Relaxed structures: MgCdZnTe3

Biaxial strain was applied to MgCdZnTe3 in the (0001) plane. Positive strain is tensile. Indices refer to the conventional cell of the ordered crystal (P3m1). The atoms and the rest of the lattice relaxed, so that the only stress is the imposed one.

MgCdZnTe3 (P3m1), relaxed in PBE:
{"group": "P3m1", "cell": {"a": 4.543, "c": 11.2}, "sites": [["Cd", "1c", "2/3", "1/3", 0.1739], ["Mg", "1b", "1/3", "2/3", 0.8272], ["Te", "1a", 0, 0, 0.7408], ["Te", "1b", "1/3", "2/3", 0.0784], ["Te", "1c", "2/3", "1/3", 0.4286], ["Zn", "1a", 0, 0, 0.5012]]}

MgCdZnTe3 (P3m1), -0.5% biaxial strain in the (0001) plane, relaxed in PBE:
{"group": "P3m1", "cell": {"a": 4.521, "c": 11.239}, "sites": [["Cd", "1c", "2/3", "1/3", 0.1746], ["Mg", "1b", "1/3", "2/3", 0.8277], ["Te", "1a", 0, 0, 0.7401], ["Te", "1b", "1/3", "2/3", 0.0779], ["Te", "1c", "2/3", "1/3", 0.4283], ["Zn", "1a", 0, 0, 0.5014]]}

MgCdZnTe3 (P3m1), +0.5% biaxial strain in the (0001) plane, relaxed in PBE:
{"group": "P3m1", "cell": {"a": 4.566, "c": 11.161}, "sites": [["Cd", "1c", "2/3", "1/3", 0.1732], ["Mg", "1b", "1/3", "2/3", 0.8267], ["Te", "1a", 0, 0, 0.7414], ["Te", "1b", "1/3", "2/3", 0.0788], ["Te", "1c", "2/3", "1/3", 0.4289], ["Zn", "1a", 0, 0, 0.5009]]}

MgCdZnTe3 (P3m1), +1% biaxial strain in the (0001) plane, relaxed in PBE:
{"group": "P3m1", "cell": {"a": 4.589, "c": 11.122}, "sites": [["Cd", "1c", "2/3", "1/3", 0.1724], ["Mg", "1b", "1/3", "2/3", 0.8262], ["Te", "1a", 0, 0, 0.7421], ["Te", "1b", "1/3", "2/3", 0.0793], ["Te", "1c", "2/3", "1/3", 0.4292], ["Zn", "1a", 0, 0, 0.5007]]}

MgCdZnTe3 (P3m1), +1% biaxial strain in the (0001) plane, relaxed in r2SCAN:
{"group": "P3m1", "cell": {"a": 4.545, "c": 11.035}, "sites": [["Cd", "1c", "2/3", "1/3", 0.1731], ["Mg", "1b", "1/3", "2/3", 0.8262], ["Te", "1a", 0, 0, 0.7413], ["Te", "1b", "1/3", "2/3", 0.0793], ["Te", "1c", "2/3", "1/3", 0.4296], ["Zn", "1a", 0, 0, 0.5005]]}

MgCdZnTe3 (P3m1), +1% biaxial strain in the (0001) plane, other dimensions held, relaxed in PBE:
{"group": "P3m1", "cell": {"a": 4.589, "c": 11.2}, "sites": [["Cd", "1c", "2/3", "1/3", 0.1729], ["Mg", "1b", "1/3", "2/3", 0.8267], ["Te", "1a", 0, 0, 0.7416], ["Te", "1b", "1/3", "2/3", 0.079], ["Te", "1c", "2/3", "1/3", 0.4288], ["Zn", "1a", 0, 0, 0.501]]}
